Relaxed structures: Cu2ZnSnSe4

In Cu2ZnSnSe4, one Sn atom in 4 was replaced by Ga or In. All runs used one cell of 32 atoms, in which the atoms and the lattice relaxed.

Ga substituting for Sn in Cu2ZnSnSe4 (I-42m), 1 in 4, relaxed in PBEsol (GPAW):
{"group": "I-4m2", "cell": {"a": 7.952, "c": 22.646}, "sites": [["Cu", "16j", 0.2456, 0.2492, 0.6233], ["Ga", "2b", 0, 0, 0.5], ["Se", "8i", 0, 0.2387, 0.318], ["Se", "8i", 0, 0.2406, 0.8188], ["Se", "8i", 0, 0.2491, 0.5636], ["Se", "8i", 0, 0.2612, 0.0678], ["Sn", "2a", 0, 0, 0], ["Sn", "2c", 0, 0.5, 0.25], ["Sn", "2d", 0, 0.5, 0.75], ["Zn", "4e", 0, 0, 0.2492], ["Zn", "4f", 0, 0.5, 0.5018]]}

In substituting for Sn in Cu2ZnSnSe4 (I-42m), 1 in 4, relaxed in PBEsol (GPAW):
{"group": "I-4m2", "cell": {"a": 7.991, "c": 22.726}, "sites": [["Cu", "16j", 0.2481, 0.2503, 0.8754], ["In", "2b", 0, 0, 0.5], ["Se", "8i", 0, 0.2373, 0.8168], ["Se", "8i", 0, 0.2412, 0.3188], ["Se", "8i", 0, 0.2606, 0.5678], ["Se", "8i", 0, 0.2611, 0.0674], ["Sn", "2a", 0, 0, 0], ["Sn", "2c", 0, 0.5, 0.25], ["Sn", "2d", 0, 0.5, 0.75], ["Zn", "4e", 0, 0, 0.2518], ["Zn", "4f", 0, 0.5, 0.5021]]}
